Relaxed structures: Na2CN2

In Na2CN2, every C atom was replaced by Si or Ge. Each began in the structure of Na2CN2, and the atoms and the lattice relaxed within its symmetry.

Na2CN2 (C2/m), relaxed in PBEsol (VASP):
{"group": "C2/m", "cell": {"a": 5.016, "b": 4.949, "c": 5.48, "beta": 109.14}, "sites": [["C", "2a", 0, 0, 0], ["N", "4i", 0.1618, 0, 0.2268], ["Na", "4i", 0.1772, 0.5, 0.3088]]}

Na2CN2 (C2/m), relaxed in sX-LDA (VASP):
{"group": "C2/m", "cell": {"a": 4.91, "b": 4.843, "c": 5.382, "beta": 109.19}, "sites": [["C", "2a", 0, 0, 0], ["N", "4i", 0.1619, 0, 0.2274], ["Na", "4i", 0.1774, 0.5, 0.3118]]}

Na2CN2 (C2/m), relaxed in LDA (SIESTA):
{"group": "C2/m", "cell": {"a": 4.94, "b": 4.836, "c": 5.293, "beta": 107.43}, "sites": [["C", "2a", 0, 0, 0], ["N", "4i", 0.1743, 0, 0.228], ["Na", "4i", 0.1814, 0.5, 0.3047]]}

Na2SiN2 (C2/m), relaxed in PBEsol (VASP):
{"group": "C2/m", "cell": {"a": 5.031, "b": 5.01, "c": 6.525, "beta": 110.71}, "sites": [["N", "4i", 0.1464, 0, 0.2633], ["Na", "4i", 0.173, 0.5, 0.3384], ["Si", "2a", 0, 0, 0]]}

Na2SiN2 (C2/m), relaxed in LDA (SIESTA):
{"group": "C2/m", "cell": {"a": 4.936, "b": 4.876, "c": 6.366, "beta": 109.03}, "sites": [["N", "4i", 0.1588, 0, 0.2642], ["Na", "4i", 0.177, 0.5, 0.3388], ["Si", "2a", 0, 0, 0]]}

Na2GeN2 (C2/m), relaxed in r2SCAN (VASP):
{"group": "C2/m", "cell": {"a": 5.105, "b": 5.098, "c": 6.714, "beta": 112.21}, "sites": [["Ge", "2a", 0, 0, 0], ["N", "4i", 0.1371, 0, 0.2721], ["Na", "4i", 0.1722, 0.5, 0.3428]]}

Na2GeN2 (C2/m), relaxed in HSE06 (VASP):
{"group": "C2/m", "cell": {"a": 5.162, "b": 5.125, "c": 6.678, "beta": 110.91}, "sites": [["Ge", "2a", 0, 0, 0], ["N", "4i", 0.1508, 0, 0.2681], ["Na", "4i", 0.1758, 0.5, 0.3445]]}

Na2GeN2 (C2/m), relaxed in sX-LDA (VASP):
{"group": "C2/m", "cell": {"a": 4.996, "b": 4.995, "c": 6.632, "beta": 111.64}, "sites": [["Ge", "2a", 0, 0, 0], ["N", "4i", 0.1394, 0, 0.2708], ["Na", "4i", 0.1748, 0.5, 0.3473]]}

Na2GeN2 (C2/m), relaxed in LDA (SIESTA):
{"group": "C2/m", "cell": {"a": 4.992, "b": 4.984, "c": 6.642, "beta": 111.29}, "sites": [["Ge", "2a", 0, 0, 0], ["N", "4i", 0.1443, 0, 0.2751], ["Na", "4i", 0.1733, 0.5, 0.3414]]}

Na2SiN2 (C2/m), held on the lattice of Na2CN2, relaxed in PBEsol (VASP):
{"group": "C2/m", "cell": {"a": 5.016, "b": 4.949, "c": 5.48, "beta": 109.14}, "sites": [["N", "4i", 0.2414, 0.5, 0.7393], ["Na", "4i", 0.2158, 0.5, 0.3318], ["Si", "2a", 0, 0, 0]]}

Na2SiN2 (C2/m), held on the lattice of Na2CN2, relaxed in HSE06 (VASP):
{"group": "C2/m", "cell": {"a": 5.015, "b": 4.987, "c": 5.632, "beta": 111.16}, "sites": [["N", "4i", 0.2482, 0, 0.2661], ["Na", "4i", 0.2139, 0.5, 0.3325], ["Si", "2a", 0, 0, 0]]}

Na2SiN2 (C2/m), held on the lattice of Na2CN2, relaxed in sX-LDA (VASP):
{"group": "C2/m", "cell": {"a": 4.911, "b": 4.842, "c": 5.378, "beta": 109.16}, "sites": [["N", "4i", 0.2353, 0.5, 0.7452], ["Na", "4i", 0.2236, 0.5, 0.3394], ["Si", "2a", 0, 0, 0]]}

Na2SiN2 (C2/m), held on the lattice of Na2CN2, relaxed in LDA (SIESTA):
{"group": "C2/m", "cell": {"a": 4.939, "b": 4.836, "c": 5.294, "beta": 107.42}, "sites": [["N", "4i", 0.232, 0.5, 0.7468], ["Na", "4i", 0.2205, 0.5, 0.3348], ["Si", "2a", 0, 0, 0]]}
